Relaxed structures: NaO4I

In NaO4I, every Na atom was replaced by Li or K. Each began in the structure of NaO4I, and the atoms and the lattice relaxed within its symmetry.

NaO4I (I41/a), relaxed in LDA (SIESTA):
{"group": "I4_1/a", "origin": 2, "cell": {"a": 5.217, "c": 11.355}, "sites": [["I", "4a", 0, 0.25, 0.125], ["Na", "4b", 0, 0.25, 0.625], ["O", "16f", 0.1722, 0.494, 0.2124]]}

KO4I (I41/a), relaxed in LDA (SIESTA):
{"group": "I4_1/a", "origin": 2, "cell": {"a": 5.617, "c": 11.855}, "sites": [["I", "4b", 0, 0.25, 0.625], ["K", "4a", 0, 0.25, 0.125], ["O", "16f", 0.1557, 0.4741, 0.7106]]}
